Crystal record: Ir7Ag (Fm-3m)

Ir7Ag was derived from Rh7Cu (Fm-3m) by replacing Cu by Ag, then replacing Rh by Ir.

r2SCAN: meta-GGA DFT (our DFT code), gave the structure
HSE06: hybrid DFT (our DFT code), relaxed for itself
PBEsol: plane-wave DFT (our DFT code), relaxed for itself

Computing times, on virtual CPUs of a shared AMD EPYC server
Method | k-points | One run
r2SCAN (our DFT code) | 8×8×8 | 42 s on 1 CPU
r2SCAN (VASP) | 8×8×8 | not given
PBEsol (our DFT code) | 8×8×8 | 25 s on 1 CPU
r2SCAN+rVV10 (our DFT code) | 8×8×8 | 23 s on 1 CPU
HSE06 (our DFT code) | 7×7×7 | 31 s on 8 CPUs
RPA@r2SCAN (VASP) | n/a | not given
One run is the wall time to compute the 8-atom cell from scratch, at fixed geometry with those k-points, plus any analysis of its bands, orbitals and charges, which differs between methods. The RPA's time for a cell covers about twenty starts of its program, on the primitive cell and several k-meshes, which count as one run.

HSE06 tends to make a metal's bands too wide and its moments too large, so a GGA is often nearer to measurement. The density of states is a broadened average over interpolated bands, and can be 20% or more from the value at the Fermi level itself.

The crystal is cubic (Fm-3m). Its primitive cell in JSON:
{"lattice_angstrom": [[-2.7365, -2.7365, 3.87], [-2.7365, 2.7365, 3.87], [-5.4731, 0.0, 0.0]], "species": ["Ag", "Ir", "Ir", "Ir", "Ir", "Ir", "Ir", "Ir"], "fractional": [[0.5, 0.5, 0.5], [0.0, 0.0, 0.0], [0.5, 0.0, 0.0], [0.5, 0.0, 0.5], [0.0, 0.5, 0.5], [0.0, 0.5, 0.0], [0.5, 0.5, 0.0], [0.0, 0.0, 0.5]]}

Property | Method and value
Formation energy (eV/atom) | r2SCAN gives 0.239, HSE06 gives 0.264, PBEsol gives 0.235
Volume per atom (Å³) | r2SCAN gives 14.49, HSE06 gives 14.31, PBEsol gives 14.30
Bulk modulus (GPa) | HSE06 gives 343, PBEsol gives 344
Density of states at E_F (states/eV per atom) | r2SCAN gives 1.24, HSE06 gives 0.80, PBEsol gives 1.33
Shear modulus (GPa) | HSE06 gives 172, PBEsol gives 171
Debye temperature from elasticity (K) | HSE06 gives 390, PBEsol gives 389

It has no band gap in r2SCAN, and the states at the Fermi level are mainly Ir d. It has none in HSE06 either.

At 0 K, PBEsol finds no imaginary vibration at the zone centre. In r2SCAN it is unstable against its elements. The RPA's numerical error is about 5 meV per atom in a crystal with a clear gap and 15 in one without, or at times three times that, so it doesn't resolve smaller differences. In RPA@r2SCAN (VASP), at the r2SCAN geometry, this crystal's formation energy from the elements is 0.207 eV/atom.